Relaxed structures: NaAgAl2S4

Biaxial strain was applied to NaAgAl2S4 in the (001) plane. Positive strain is tensile. The atoms and the rest of the lattice relaxed, so that the only stress is the imposed one.

NaAgAl2S4 (I-4), relaxed in PBEsol (our DFT code):
{"group": "I-4", "cell": {"a": 5.885, "c": 9.971}, "sites": [["Ag", "2d", 0, 0.5, 0.75], ["Al", "2b", 0, 0, 0.5], ["Al", "2c", 0, 0.5, 0.25], ["Na", "2a", 0, 0, 0], ["S", "8g", 0.1999, 0.2404, 0.3695]]}

NaAgAl2S4 (I-4), relaxed in r2SCAN (our DFT code):
{"group": "I-4", "cell": {"a": 5.955, "c": 9.899}, "sites": [["Ag", "2d", 0, 0.5, 0.75], ["Al", "2b", 0, 0, 0.5], ["Al", "2c", 0, 0.5, 0.25], ["Na", "2a", 0, 0, 0], ["S", "8g", 0.1947, 0.2432, 0.371]]}

NaAgAl2S4 (I-4), relaxed in N12 (VASP):
{"group": "I-4", "cell": {"a": 5.875, "c": 9.892}, "sites": [["Ag", "2d", 0, 0.5, 0.75], ["Al", "2b", 0, 0, 0.5], ["Al", "2c", 0, 0.5, 0.25], ["Na", "2a", 0, 0, 0], ["S", "8g", 0.1937, 0.2425, 0.3706]]}

NaAgAl2S4 (I-4), relaxed in r2SCAN+D3(BJ) (our DFT code):
{"group": "I-4", "cell": {"a": 5.939, "c": 9.773}, "sites": [["Ag", "2d", 0, 0.5, 0.75], ["Al", "2b", 0, 0, 0.5], ["Al", "2c", 0, 0.5, 0.25], ["Na", "2a", 0, 0, 0], ["S", "8g", 0.1963, 0.2435, 0.3712]]}

NaAgAl2S4 (I-4), relaxed in HISS (our DFT code):
{"group": "I-4", "cell": {"a": 5.942, "c": 9.914}, "sites": [["Ag", "2d", 0, 0.5, 0.75], ["Al", "2b", 0, 0, 0.5], ["Al", "2c", 0, 0.5, 0.25], ["Na", "2a", 0, 0, 0], ["S", "8g", 0.1922, 0.2437, 0.3713]]}

NaAgAl2S4 (I-4), -2% biaxial strain in the (001) plane, relaxed in HSE06 (our DFT code):
{"group": "I-4", "cell": {"a": 5.832, "c": 10.314}, "sites": [["Ag", "2d", 0, 0.5, 0.75], ["Al", "2b", 0, 0, 0.5], ["Al", "2c", 0, 0.5, 0.25], ["Na", "2a", 0, 0, 0], ["S", "8g", 0.1951, 0.2439, 0.3716]]}

NaAgAl2S4 (I-4), -2% biaxial strain in the (001) plane, relaxed in PBEsol (our DFT code):
{"group": "I-4", "cell": {"a": 5.767, "c": 10.316}, "sites": [["Ag", "2d", 0, 0.5, 0.75], ["Al", "2b", 0, 0, 0.5], ["Al", "2c", 0, 0.5, 0.25], ["Na", "2a", 0, 0, 0], ["S", "8g", 0.2012, 0.2409, 0.37]]}

NaAgAl2S4 (I-4), -2% biaxial strain in the (001) plane, relaxed in r2SCAN (our DFT code):
{"group": "I-4", "cell": {"a": 5.836, "c": 10.24}, "sites": [["Ag", "2d", 0, 0.5, 0.75], ["Al", "2b", 0, 0, 0.5], ["Al", "2c", 0, 0.5, 0.25], ["Na", "2a", 0, 0, 0], ["S", "8g", 0.1962, 0.2436, 0.3714]]}

NaAgAl2S4 (I-4), -2% biaxial strain in the (001) plane, relaxed in N12 (VASP):
{"group": "I-4", "cell": {"a": 5.757, "c": 10.217}, "sites": [["Ag", "2d", 0, 0.5, 0.75], ["Al", "2b", 0, 0, 0.5], ["Al", "2c", 0, 0.5, 0.25], ["Na", "2a", 0, 0, 0], ["S", "8g", 0.1952, 0.2428, 0.371]]}

NaAgAl2S4 (I-4), -2% biaxial strain in the (001) plane, relaxed in r2SCAN+D3(BJ) (our DFT code):
{"group": "I-4", "cell": {"a": 5.821, "c": 10.13}, "sites": [["Ag", "2d", 0, 0.5, 0.75], ["Al", "2b", 0, 0, 0.5], ["Al", "2c", 0, 0.5, 0.25], ["Na", "2a", 0, 0, 0], ["S", "8g", 0.1976, 0.2439, 0.3716]]}

NaAgAl2S4 (I-4), -2% biaxial strain in the (001) plane, relaxed in HISS (our DFT code):
{"group": "I-4", "cell": {"a": 5.823, "c": 10.241}, "sites": [["Ag", "2d", 0, 0.5, 0.75], ["Al", "2b", 0, 0, 0.5], ["Al", "2c", 0, 0.5, 0.25], ["Na", "2a", 0, 0, 0], ["S", "8g", 0.1939, 0.244, 0.3717]]}

NaAgAl2S4 (I-4), -1% biaxial strain in the (001) plane, relaxed in HSE06 (our DFT code):
{"group": "I-4", "cell": {"a": 5.891, "c": 10.154}, "sites": [["Ag", "2d", 0, 0.5, 0.75], ["Al", "2b", 0, 0, 0.5], ["Al", "2c", 0, 0.5, 0.25], ["Na", "2a", 0, 0, 0], ["S", "8g", 0.1943, 0.2437, 0.3714]]}

NaAgAl2S4 (I-4), -1% biaxial strain in the (001) plane, relaxed in PBEsol (our DFT code):
{"group": "I-4", "cell": {"a": 5.826, "c": 10.145}, "sites": [["Ag", "2d", 0, 0.5, 0.75], ["Al", "2b", 0, 0, 0.5], ["Al", "2c", 0, 0.5, 0.25], ["Na", "2a", 0, 0, 0], ["S", "8g", 0.2005, 0.2407, 0.3698]]}

NaAgAl2S4 (I-4), -1% biaxial strain in the (001) plane, relaxed in r2SCAN (our DFT code):
{"group": "I-4", "cell": {"a": 5.895, "c": 10.071}, "sites": [["Ag", "2d", 0, 0.5, 0.75], ["Al", "2b", 0, 0, 0.5], ["Al", "2c", 0, 0.5, 0.25], ["Na", "2a", 0, 0, 0], ["S", "8g", 0.1955, 0.2434, 0.3712]]}

NaAgAl2S4 (I-4), -1% biaxial strain in the (001) plane, relaxed in N12 (VASP):
{"group": "I-4", "cell": {"a": 5.816, "c": 10.056}, "sites": [["Ag", "2d", 0, 0.5, 0.75], ["Al", "2b", 0, 0, 0.5], ["Al", "2c", 0, 0.5, 0.25], ["Na", "2a", 0, 0, 0], ["S", "8g", 0.1944, 0.2427, 0.3708]]}

NaAgAl2S4 (I-4), -1% biaxial strain in the (001) plane, relaxed in r2SCAN+D3(BJ) (our DFT code):
{"group": "I-4", "cell": {"a": 5.88, "c": 9.953}, "sites": [["Ag", "2d", 0, 0.5, 0.75], ["Al", "2b", 0, 0, 0.5], ["Al", "2c", 0, 0.5, 0.25], ["Na", "2a", 0, 0, 0], ["S", "8g", 0.1969, 0.2437, 0.3714]]}

NaAgAl2S4 (I-4), -1% biaxial strain in the (001) plane, relaxed in HISS (our DFT code):
{"group": "I-4", "cell": {"a": 5.883, "c": 10.079}, "sites": [["Ag", "2d", 0, 0.5, 0.75], ["Al", "2b", 0, 0, 0.5], ["Al", "2c", 0, 0.5, 0.25], ["Na", "2a", 0, 0, 0], ["S", "8g", 0.1931, 0.2439, 0.3715]]}

NaAgAl2S4 (I-4), +1% biaxial strain in the (001) plane, relaxed in HSE06 (our DFT code):
{"group": "I-4", "cell": {"a": 6.01, "c": 9.824}, "sites": [["Ag", "2d", 0, 0.5, 0.75], ["Al", "2b", 0, 0, 0.5], ["Al", "2c", 0, 0.5, 0.25], ["Na", "2a", 0, 0, 0], ["S", "8g", 0.1926, 0.2434, 0.371]]}

NaAgAl2S4 (I-4), +1% biaxial strain in the (001) plane, relaxed in PBEsol (our DFT code):
{"group": "I-4", "cell": {"a": 5.943, "c": 9.792}, "sites": [["Ag", "2d", 0, 0.5, 0.75], ["Al", "2b", 0, 0, 0.5], ["Al", "2c", 0, 0.5, 0.25], ["Na", "2a", 0, 0, 0], ["S", "8g", 0.1992, 0.2402, 0.3692]]}

NaAgAl2S4 (I-4), +1% biaxial strain in the (001) plane, relaxed in r2SCAN (our DFT code):
{"group": "I-4", "cell": {"a": 6.014, "c": 9.724}, "sites": [["Ag", "2d", 0, 0.5, 0.75], ["Al", "2b", 0, 0, 0.5], ["Al", "2c", 0, 0.5, 0.25], ["Na", "2a", 0, 0, 0], ["S", "8g", 0.194, 0.243, 0.3708]]}

NaAgAl2S4 (I-4), +1% biaxial strain in the (001) plane, relaxed in N12 (VASP):
{"group": "I-4", "cell": {"a": 5.934, "c": 9.724}, "sites": [["Ag", "2d", 0, 0.5, 0.75], ["Al", "2b", 0, 0, 0.5], ["Al", "2c", 0, 0.5, 0.25], ["Na", "2a", 0, 0, 0], ["S", "8g", 0.1929, 0.2423, 0.3703]]}

NaAgAl2S4 (I-4), +1% biaxial strain in the (001) plane, relaxed in r2SCAN+D3(BJ) (our DFT code):
{"group": "I-4", "cell": {"a": 5.999, "c": 9.588}, "sites": [["Ag", "2d", 0, 0.5, 0.75], ["Al", "2b", 0, 0, 0.5], ["Al", "2c", 0, 0.5, 0.25], ["Na", "2a", 0, 0, 0], ["S", "8g", 0.1956, 0.2433, 0.371]]}

NaAgAl2S4 (I-4), +1% biaxial strain in the (001) plane, relaxed in HISS (our DFT code):
{"group": "I-4", "cell": {"a": 6.001, "c": 9.747}, "sites": [["Ag", "2d", 0, 0.5, 0.75], ["Al", "2b", 0, 0, 0.5], ["Al", "2c", 0, 0.5, 0.25], ["Na", "2a", 0, 0, 0], ["S", "8g", 0.1914, 0.2435, 0.3711]]}

NaAgAl2S4 (I-4), +2% biaxial strain in the (001) plane, relaxed in HSE06 (our DFT code):
{"group": "I-4", "cell": {"a": 6.07, "c": 9.655}, "sites": [["Ag", "2d", 0, 0.5, 0.75], ["Al", "2b", 0, 0, 0.5], ["Al", "2c", 0, 0.5, 0.25], ["Na", "2a", 0, 0, 0], ["S", "8g", 0.1917, 0.2432, 0.3708]]}

NaAgAl2S4 (I-4), +2% biaxial strain in the (001) plane, relaxed in PBEsol (our DFT code):
{"group": "I-4", "cell": {"a": 6.002, "c": 9.608}, "sites": [["Ag", "2d", 0, 0.5, 0.75], ["Al", "2b", 0, 0, 0.5], ["Al", "2c", 0, 0.5, 0.25], ["Na", "2a", 0, 0, 0], ["S", "8g", 0.1986, 0.2399, 0.3688]]}

NaAgAl2S4 (I-4), +2% biaxial strain in the (001) plane, relaxed in r2SCAN (our DFT code):
{"group": "I-4", "cell": {"a": 6.074, "c": 9.546}, "sites": [["Ag", "2d", 0, 0.5, 0.75], ["Al", "2b", 0, 0, 0.5], ["Al", "2c", 0, 0.5, 0.25], ["Na", "2a", 0, 0, 0], ["S", "8g", 0.1932, 0.2428, 0.3705]]}

NaAgAl2S4 (I-4), +2% biaxial strain in the (001) plane, relaxed in N12 (VASP):
{"group": "I-4", "cell": {"a": 5.992, "c": 9.552}, "sites": [["Ag", "2d", 0, 0.5, 0.75], ["Al", "2b", 0, 0, 0.5], ["Al", "2c", 0, 0.5, 0.25], ["Na", "2a", 0, 0, 0], ["S", "8g", 0.1921, 0.2421, 0.37]]}

NaAgAl2S4 (I-4), +2% biaxial strain in the (001) plane, relaxed in r2SCAN+D3(BJ) (our DFT code):
{"group": "I-4", "cell": {"a": 6.058, "c": 9.401}, "sites": [["Ag", "2d", 0, 0.5, 0.75], ["Al", "2b", 0, 0, 0.5], ["Al", "2c", 0, 0.5, 0.25], ["Na", "2a", 0, 0, 0], ["S", "8g", 0.195, 0.2431, 0.3707]]}

NaAgAl2S4 (I-4), +2% biaxial strain in the (001) plane, relaxed in HISS (our DFT code):
{"group": "I-4", "cell": {"a": 6.061, "c": 9.577}, "sites": [["Ag", "2d", 0, 0.5, 0.75], ["Al", "2b", 0, 0, 0.5], ["Al", "2c", 0, 0.5, 0.25], ["Na", "2a", 0, 0, 0], ["S", "8g", 0.1906, 0.2434, 0.3709]]}

NaAgAl2S4 (I-4), +2% biaxial strain in the (001) plane, other dimensions held, relaxed in HSE06 (our DFT code):
{"group": "I-4", "cell": {"a": 6.07, "c": 9.99}, "sites": [["Ag", "2d", 0, 0.5, 0.75], ["Al", "2b", 0, 0, 0.5], ["Al", "2c", 0, 0.5, 0.25], ["Na", "2a", 0, 0, 0], ["S", "8g", 0.1891, 0.243, 0.3708]]}

NaAgAl2S4 (I-4), +2% biaxial strain in the (001) plane, other dimensions held, relaxed in PBEsol (our DFT code):
{"group": "I-4", "cell": {"a": 6.002, "c": 9.971}, "sites": [["Ag", "2d", 0, 0.5, 0.75], ["Al", "2b", 0, 0, 0.5], ["Al", "2c", 0, 0.5, 0.25], ["Na", "2a", 0, 0, 0], ["S", "8g", 0.1961, 0.2395, 0.3687]]}

NaAgAl2S4 (I-4), +2% biaxial strain in the (001) plane, other dimensions held, relaxed in r2SCAN (our DFT code):
{"group": "I-4", "cell": {"a": 6.074, "c": 9.899}, "sites": [["Ag", "2d", 0, 0.5, 0.75], ["Al", "2b", 0, 0, 0.5], ["Al", "2c", 0, 0.5, 0.25], ["Na", "2a", 0, 0, 0], ["S", "8g", 0.1906, 0.2425, 0.3705]]}

NaAgAl2S4 (I-4), +2% biaxial strain in the (001) plane, other dimensions held, relaxed in N12 (VASP):
{"group": "I-4", "cell": {"a": 5.992, "c": 9.891}, "sites": [["Ag", "2d", 0, 0.5, 0.75], ["Al", "2b", 0, 0, 0.5], ["Al", "2c", 0, 0.5, 0.25], ["Na", "2a", 0, 0, 0], ["S", "8g", 0.1895, 0.2421, 0.3701]]}

NaAgAl2S4 (I-4), +2% biaxial strain in the (001) plane, other dimensions held, relaxed in r2SCAN+D3(BJ) (our DFT code):
{"group": "I-4", "cell": {"a": 6.058, "c": 9.773}, "sites": [["Ag", "2d", 0, 0.5, 0.75], ["Al", "2b", 0, 0, 0.5], ["Al", "2c", 0, 0.5, 0.25], ["Na", "2a", 0, 0, 0], ["S", "8g", 0.1922, 0.2428, 0.3706]]}

NaAgAl2S4 (I-4), +2% biaxial strain in the (001) plane, other dimensions held, relaxed in HISS (our DFT code):
{"group": "I-4", "cell": {"a": 6.061, "c": 9.914}, "sites": [["Ag", "2d", 0, 0.5, 0.75], ["Al", "2b", 0, 0, 0.5], ["Al", "2c", 0, 0.5, 0.25], ["Na", "2a", 0, 0, 0], ["S", "8g", 0.1878, 0.2432, 0.3708]]}
